Relaxed structures: Be2Si2P3As

In Be2Si2P3As, every As atom was replaced by Sb or Bi. Each began in the structure of Be2Si2P3As, and the atoms and the lattice relaxed within its symmetry.

Be2Si2P3As (C2), relaxed in N12 (VASP):
{"group": "C2", "cell": {"a": 11.359, "b": 5.094, "c": 5.1, "beta": 116.52}, "sites": [["As", "2a", 0, 0.763, 0], ["Be", "4c", 0.1285, 0.9997, 0.8699], ["P", "2b", 0, 0.2263, 0.5], ["P", "4c", 0.25, 0.2415, 0.2368], ["Si", "4c", 0.1269, 0.4856, 0.3828]]}

Be2Si2P3Sb (C2), relaxed in PBEsol (our DFT code):
{"group": "C2", "cell": {"a": 11.683, "b": 5.258, "c": 5.267, "beta": 116.3}, "sites": [["Be", "4c", 0.1342, 0.0136, 0.8607], ["P", "2b", 0, 0.2212, 0.5], ["P", "4c", 0.2496, 0.7405, 0.7627], ["Sb", "2a", 0, 0.7689, 0], ["Si", "4c", 0.1308, 0.4723, 0.3982]]}

Be2Si2P3Sb (C2), relaxed in N12 (VASP):
{"group": "C2", "cell": {"a": 11.57, "b": 5.208, "c": 5.215, "beta": 116.33}, "sites": [["Be", "4c", 0.1347, 0.0134, 0.861], ["P", "2b", 0, 0.223, 0.5], ["P", "4c", 0.2497, 0.7403, 0.7612], ["Sb", "2a", 0, 0.7685, 0], ["Si", "4c", 0.1311, 0.4719, 0.3987]]}

Be2Si2P3Bi (C2), relaxed in PBEsol (our DFT code):
{"group": "C2", "cell": {"a": 11.776, "b": 5.292, "c": 5.315, "beta": 116.3}, "sites": [["Be", "4c", 0.1379, 0.0184, 0.8556], ["Bi", "2a", 0, 0.7763, 0], ["P", "2b", 0, 0.2193, 0.5], ["P", "4c", 0.2499, 0.7381, 0.7615], ["Si", "4c", 0.1316, 0.4671, 0.4015]]}

Be2Si2P3Bi (C2), relaxed in N12 (VASP):
{"group": "C2", "cell": {"a": 11.671, "b": 5.246, "c": 5.267, "beta": 116.31}, "sites": [["Be", "4c", 0.1386, 0.0188, 0.8556], ["Bi", "2a", 0, 0.776, 0], ["P", "2b", 0, 0.2211, 0.5], ["P", "4c", 0.25, 0.7378, 0.76], ["Si", "4c", 0.1321, 0.4662, 0.4028]]}

Be2Si2P3Sb (C2), held on the lattice of Be2Si2P3As, relaxed in HSE06 (our DFT code):
{"group": "C2", "cell": {"a": 11.497, "b": 5.156, "c": 5.162, "beta": 116.51}, "sites": [["Be", "4c", 0.1342, 0.0131, 0.861], ["P", "2b", 0, 0.2208, 0.5], ["P", "4c", 0.2497, 0.7409, 0.7643], ["Sb", "2a", 0, 0.7703, 0], ["Si", "4c", 0.131, 0.4719, 0.3986]]}

Be2Si2P3Sb (C2), held on the lattice of Be2Si2P3As, relaxed in PBEsol (our DFT code):
{"group": "C2", "cell": {"a": 11.476, "b": 5.144, "c": 5.15, "beta": 116.5}, "sites": [["Be", "4c", 0.1348, 0.0138, 0.8606], ["P", "2b", 0, 0.2183, 0.5], ["P", "4c", 0.2496, 0.7408, 0.766], ["Sb", "2a", 0, 0.7729, 0], ["Si", "4c", 0.131, 0.4712, 0.3988]]}

Be2Si2P3Sb (C2), held on the lattice of Be2Si2P3As, relaxed in N12 (VASP):
{"group": "C2", "cell": {"a": 11.359, "b": 5.095, "c": 5.101, "beta": 116.52}, "sites": [["Be", "4c", 0.1352, 0.0137, 0.8607], ["P", "2b", 0, 0.2206, 0.5], ["P", "4c", 0.2497, 0.7405, 0.7639], ["Sb", "2a", 0, 0.7721, 0], ["Si", "4c", 0.1313, 0.4709, 0.3993]]}
